Magnetic moments of EuPt2As2 (P4/nmm)

The starting structure is Materials Project mp-1078722.

Method
VASP relaxed the atoms and the lattice in PBE+U, with PBE PAW potentials (As, Eu, Pt), a 520 eV cutoff, Gaussian smearing of 0.1 eV, U = 6 eV on Eu f and 4×4×3 k-points along the computed cell's own vectors. The spins are collinear and spin–orbit coupling is left out, so no moment has an orbital part. An atom's moment is the part within a sphere round it, so the atoms' moments needn't add up to the cell's. In a test, a search of spin orders like the one below ended with antiparallel spins for three in four known antiferromagnets, and with parallel ones for seven in eight ferromagnets.

Computing times, on virtual CPUs of a shared Intel Xeon server
Method | k-points | Work | Runs | Total CPU time
PBE+U (VASP) | 4×4×3 | 1 cell of 20 atoms, relaxed | 9 | 47 h
A total includes any relaxation, mostly from another method's geometry, and further runs for band edges, spin states, other properties or references, whose cells and meshes can differ.

A machine-learned potential finds that the relaxed structure, once disturbed, distorts and gains about 18 meV per atom or more. The PBE+U formation energy is against the pure elements, each relaxed by the same method, and has no fitted corrections. In a test on known compounds, such values lay typically 0.05 eV per atom from measured enthalpies, and over 0.18 in one case of ten. It doesn't show whether the crystal is stable against other compounds.

Structure
The crystal is tetragonal (P4/nmm). Its 20-atom cell in extended XYZ format, in Å:
20
Lattice="-4.5172 -4.5172 0 -4.5172 4.5172 0 0 0 -9.9304" pbc="T T T"
As -2.259 -2.259 -4.965
As 0 0 -4.965
As -4.517 -2.259 -1.271
As -6.776 0 -8.66
As -2.259 2.259 -4.965
As -4.517 0 -4.965
As -4.517 2.259 -1.271
As -2.259 0 -8.66
Eu -4.517 -2.259 -7.435
Eu -6.776 0 -2.495
Eu -4.517 2.259 -7.435
Eu -2.259 0 -2.495
Pt -2.259 -2.259 0
Pt 0 0 0
Pt -4.517 -2.259 -3.771
Pt -6.776 0 -6.159
Pt -2.259 2.259 0
Pt -4.517 0 0
Pt -4.517 2.259 -3.771
Pt -2.259 0 -6.159

Spin moments in μB, in the same order of atoms:
PBE+U: 0.00 0.00 0.00 0.00 0.00 0.00 0.00 0.00 6.71 6.71 −6.71 −6.71 0.00 0.00 −0.01 −0.01 0.00 0.00 0.01 0.01

Results
Net spin moment of the 20-atom cell: PBE+U gives 0.00 μB
Formation energy: PBE+U gives −0.770 eV/atom
Volume: PBE+U gives 20.26 Å³ per atom

In PBE+U the state given has antiparallel spins that cancel, and no gap or one of under 0.1 eV. Its spins started with sizes of 7 μB on Eu. The cell was doubled to hold this order. The crystal was first relaxed from a start with parallel spins, and two other patterns of signs were then tried at that geometry. The lower lay 2 meV per atom of Eu below the first state, so it was relaxed in its turn and is the one given. The first had parallel spins, with a net moment of 28.16 μB for this cell. So small a difference leaves the true order open. The relaxation kept the symmetry of the atoms and their starting spins. Any distortions of under 0.02 Å were then averaged out.